Relaxed structures: YAlO3

The amount of Ba in YAlO3 was varied, by putting it in place of one Y atom in cells of 40 and 20 atoms. In each cell the atoms and the lattice relaxed.

Ba substituting for Y in YAlO3 (R-3c), 12.5% Ba, spin-polarized, relaxed in PBE (VASP):
{"group": "R32", "cell": {"a": 10.68, "c": 12.867}, "sites": [["Al", "6c", 0, 0, 0.2471], ["Al", "18f", 0.0035, 0.5011, 0.7488], ["Ba", "3b", 0, 0, 0.5], ["O", "9d", 0, 0.211, 0], ["O", "9d", 0, 0.7139, 0], ["O", "9e", 0, 0.2853, 0.5], ["O", "9e", 0, 0.7658, 0.5], ["O", "18f", 0.0453, 0.8816, 0.1638], ["O", "18f", 0.0491, 0.1734, 0.6738], ["Y", "3a", 0, 0, 0], ["Y", "9d", 0, 0.5002, 0], ["Y", "9e", 0, 0.5024, 0.5]]}

Ba substituting for Y in YAlO3 (R-3c), 25% Ba, spin-polarized, relaxed in PBE (VASP):
{"group": "R32", "cell": {"a": 5.369, "c": 26.077}, "sites": [["Al", "6c", 0, 0, 0.123], ["Al", "6c", 0, 0, 0.3744], ["Ba", "3b", 0, 0, 0.5], ["O", "9d", 0, 0.5738, 0], ["O", "9e", 0, 0.5209, 0.5], ["O", "18f", 0.01, 0.4297, 0.7459], ["Y", "3a", 0, 0, 0], ["Y", "6c", 0, 0, 0.2538]]}
